Relaxed structures: HfTiV2Se8

Sheets with different numbers of (100) layers were taken from layered HfTiV2Se8, stacked as in the bulk. Indices refer to the conventional cell of the ordered crystal (C2/m). Each sheet stands free in vacuum, and its atoms and in-plane lattice relaxed.

HfTiV2Se8 (C2/m), spin-polarized, relaxed in rVV10:
{"group": "C2/m", "cell": {"a": 13.724, "b": 3.568, "c": 12.396, "beta": 116.78}, "sites": [["Hf", "2c", 0, 0, 0.5], ["Se", "4i", 0.1252, 0, 0.2289], ["Se", "4i", 0.1274, 0, 0.7398], ["Se", "4i", 0.1277, 0.5, 0.9822], ["Se", "4i", 0.1312, 0.5, 0.4739], ["Ti", "2a", 0, 0, 0], ["V", "4i", 0.0016, 0.5, 0.7575]]}

A sheet of HfTiV2Se8 (C2/m), 1 layer, spin-polarized, relaxed in r2SCAN+D3(BJ):
12
Lattice="12.237 0 0 0 3.519 0 0 0 16.2163" pbc="T T F"
Se 5.007 1.759 6.508
Se 2.04 0 6.602
Se 8.277 0 6.566
Se 11.252 1.759 6.562
Ti 0 0 8.108
Hf 6.119 0 8.108
V 2.989 1.759 8.126
V 9.248 1.759 8.09
Se 3.96 0 9.65
Se 10.197 0 9.615
Se 0.985 1.759 9.655
Se 7.23 1.759 9.709

A sheet of HfTiV2Se8 (C2/m), 1 layer, spin-polarized, relaxed in rVV10:
12
Lattice="12.3464 0 0 0 3.5512 0 0 0 16.2163" pbc="T T F"
Se 8.352 0 6.537
Se 5.036 1.776 6.483
Se 11.345 1.776 6.531
Se 2.058 0 6.573
Ti 0 0 8.108
Hf 6.173 0 8.108
V 3.003 1.776 8.132
V 9.344 1.776 8.084
Se 10.289 0 9.643
Se 3.994 0 9.679
Se 1.002 1.776 9.685
Se 7.311 1.776 9.733

A sheet of HfTiV2Se8 (C2/m), 2 layers, spin-polarized, relaxed in r2SCAN+D3(BJ):
24
Lattice="12.2393 0 0 0 3.5182 0 0 0 22.3427" pbc="T T F"
Se 4.981 1.759 6.476
Se 2.029 0 6.617
Se 8.303 0 6.555
Se 11.26 1.759 6.587
Hf 6.126 0 8.047
Ti -0.001 0 8.135
V 2.986 1.759 8.147
V 9.246 1.759 8.114
Se 3.988 0 9.633
Se 10.19 0 9.631
Se 0.995 1.759 9.671
Se 7.205 1.759 9.667
Se 2.058 0 12.671
Se 8.088 0 12.676
Se 5.102 1.759 12.712
Se 11.304 1.759 12.71
V 0.067 0 14.195
V 6.046 0 14.229
Ti 3.054 1.759 14.208
Hf 9.166 1.759 14.296
Se 1.024 1.759 15.726
Se 4.032 0 15.755
Se 6.989 1.759 15.788
Se 10.312 0 15.867

A sheet of HfTiV2Se8 (C2/m), 2 layers, spin-polarized, relaxed in rVV10:
24
Lattice="12.3645 0 0 0 3.5567 0 0 0 22.3427" pbc="T T F"
Se 5.015 1.778 6.437
Se 8.399 0 6.517
Se 11.365 1.778 6.547
Se 2.053 0 6.58
Hf 6.191 0 8.023
Ti 12.362 0 8.116
V 2.999 1.778 8.15
V 9.35 1.778 8.11
Se 4.033 0 9.648
Se 10.299 0 9.653
Se 1.011 1.778 9.689
Se 7.289 1.778 9.678
Se 2.073 0 12.653
Se 8.16 0 12.665
Se 5.15 1.778 12.69
Se 11.416 1.778 12.695
V 0.086 0 14.193
V 6.099 0 14.233
Ti 3.086 1.778 14.226
Hf 9.257 1.778 14.32
Se 4.084 0 15.796
Se 1.031 1.778 15.763
Se 7.05 1.778 15.825
Se 10.433 0 15.906
